Computed properties of I8BrCl3 (P1)

This crystal was derived from I2Br (C2) by replacing 75% of the Br by Cl in an ordered pattern.

Method
rVV10: plane-wave DFT (our DFT code), gave the structure
HSE06+D3(BJ): hybrid DFT (our DFT code), relaxed for itself

Computing times, on virtual CPUs of a shared AMD EPYC server
Method | k-points | One run
rVV10 (our DFT code) | 4×4×4 | 95 s on 2 CPUs
r2SCAN+D3(BJ) (our DFT code) | 4×4×4 | 69 s on 2 CPUs
HSE06+D3(BJ) (our DFT code) | 3×3×3 | 2.6 min on 2 CPUs
HSE06+D3(BJ) (VASP) | 3×2×3 | not given
One run is the wall time to compute the 12-atom cell from scratch, at fixed geometry with those k-points, plus any analysis of its bands, orbitals and charges, which differs between methods. Semilocal runs correct the energies, forces and stresses of HSE06+D3(BJ) (our DFT code) for a coarse k-mesh, and a single run's time leaves them out.

Spin-orbit coupling is left out of the properties listed below, though the crystal holds I. The formation energy's elemental references include the Br2 molecule and the I2 molecule. HSE06+D3(BJ) (our DFT code): In tests on layered crystals, this functional made a layer's own lattice about 1% too small, and put the layers about 3% too close. The HSE06+D3(BJ) k-mesh is coarse, which can put its gap about 0.05 eV off. The geometry comes from the rVV10 functional, which tends to make lattice constants too large, by up to about 3%.

Structure
data_I8BrCl3
_symmetry_space_group_name_H-M 'P1'
_symmetry_Int_Tables_number 1
_cell_length_a 5.179
_cell_length_b 6.971
_cell_length_c 12.841
_cell_angle_alpha 85.74
_cell_angle_beta 78.76
_cell_angle_gamma 89.71
loop_
_atom_site_label
_atom_site_fract_x
_atom_site_fract_y
_atom_site_fract_z
Cl1 0.3287 0.5041 0.6648
Cl2 0.8253 0.9891 0.6693
Cl3 0.4959 0.0027 0.3358
Br1 0.01 0.5146 0.3365
I1 0.9418 0.9985 0.9994
I2 0.4374 0.495 0.9944
I3 0.3843 0.7553 0.5022
I4 0.8861 0.2466 0.5043
I5 0.8875 0.5134 0.8206
I6 0.395 0.0109 0.8232
I7 0.2179 0.9855 0.1765
I8 0.7255 0.4843 0.173

Properties
Band gap (eV): rVV10 gives 1.02, HSE06+D3(BJ) gives 2.21
Formation energy (eV/atom): rVV10 gives −0.515, HSE06+D3(BJ) gives −0.448
Volume per atom (Å³): rVV10 gives 37.79, HSE06+D3(BJ) gives 36.92
Bulk modulus (GPa): rVV10 gives 13

In rVV10 the gap is indirect; the valence edge is mainly I p and Cl p; the conduction edge is mainly I p. BEEF-vdW in the program VASP has no result, as it relaxes the crystal to another structure.

Stability
At 0 K, rVV10 finds no imaginary vibration at the zone centre.